Relaxed structures: SiSn

The crystal structure of SiSn was changed from P3m1 to CsCl type, wurtzite or zinc blende. The composition was held, and the atoms and the lattice relaxed within each structure's symmetry.

SiSn (P3m1), relaxed in LDA (GPAW):
{"group": "P3m1", "cell": {"a": 4.199, "c": 34.347}, "sites": [["Si", "1a", 0, 0, 0.2001], ["Si", "1a", 0, 0, 0.4002], ["Si", "1a", 0, 0, 0.6003], ["Si", "1a", 0, 0, 0.9999], ["Si", "1b", "1/3", "2/3", 0.0997], ["Si", "1b", "1/3", "2/3", 0.4999], ["Si", "1b", "1/3", "2/3", 0.7998], ["Si", "1c", "2/3", "1/3", 0.2998], ["Si", "1c", "2/3", "1/3", 0.7], ["Si", "1c", "2/3", "1/3", 0.9002], ["Sn", "1a", 0, 0, 0.0747], ["Sn", "1a", 0, 0, 0.2748], ["Sn", "1a", 0, 0, 0.4749], ["Sn", "1a", 0, 0, 0.6751], ["Sn", "1b", "1/3", "2/3", 0.1751], ["Sn", "1b", "1/3", "2/3", 0.5752], ["Sn", "1b", "1/3", "2/3", 0.8752], ["Sn", "1c", "2/3", "1/3", 0.3751], ["Sn", "1c", "2/3", "1/3", 0.7748], ["Sn", "1c", "2/3", "1/3", 0.975]]}

SiSn (P3m1), relaxed in r2SCAN+SOC (VASP):
{"group": "P3m1", "cell": {"a": 4.257, "c": 34.849}, "sites": [["Si", "1a", 0, 0, 0.2001], ["Si", "1a", 0, 0, 0.4002], ["Si", "1a", 0, 0, 0.6003], ["Si", "1a", 0, 0, 0.9999], ["Si", "1b", "1/3", "2/3", 0.0997], ["Si", "1b", "1/3", "2/3", 0.4999], ["Si", "1b", "1/3", "2/3", 0.7998], ["Si", "1c", "2/3", "1/3", 0.2998], ["Si", "1c", "2/3", "1/3", 0.7], ["Si", "1c", "2/3", "1/3", 0.9002], ["Sn", "1a", 0, 0, 0.0747], ["Sn", "1a", 0, 0, 0.2748], ["Sn", "1a", 0, 0, 0.4749], ["Sn", "1a", 0, 0, 0.6751], ["Sn", "1b", "1/3", "2/3", 0.175], ["Sn", "1b", "1/3", "2/3", 0.5752], ["Sn", "1b", "1/3", "2/3", 0.8751], ["Sn", "1c", "2/3", "1/3", 0.3751], ["Sn", "1c", "2/3", "1/3", 0.7748], ["Sn", "1c", "2/3", "1/3", 0.975]]}

SiSn (Pm-3m), unstable to distortion according to a learned potential, relaxed in r2SCAN (VASP):
{"group": "Pm-3m", "cell": {"a": 3.484}, "sites": [["Si", "1b", 0.5, 0.5, 0.5], ["Sn", "1a", 0, 0, 0]]}

SiSn (P63mc), relaxed in r2SCAN (VASP):
{"group": "P6_3mc", "cell": {"a": 4.238, "c": 6.99}, "sites": [["Si", "2b", "1/3", "2/3", 0.375], ["Sn", "2b", "1/3", "2/3", 0.001]]}

SiSn (F-43m), relaxed in r2SCAN (VASP):
{"group": "F-43m", "cell": {"a": 6.015}, "sites": [["Si", "4d", 0.25, 0.25, 0.75], ["Sn", "4a", 0, 0, 0]]}

SiSn (F-43m), relaxed in LDA (GPAW):
{"group": "F-43m", "cell": {"a": 5.944}, "sites": [["Si", "4d", 0.25, 0.25, 0.75], ["Sn", "4a", 0, 0, 0]]}

SiSn (F-43m), relaxed in r2SCAN+SOC (VASP):
{"group": "F-43m", "cell": {"a": 6.027}, "sites": [["Si", "4d", 0.25, 0.25, 0.75], ["Sn", "4a", 0, 0, 0]]}
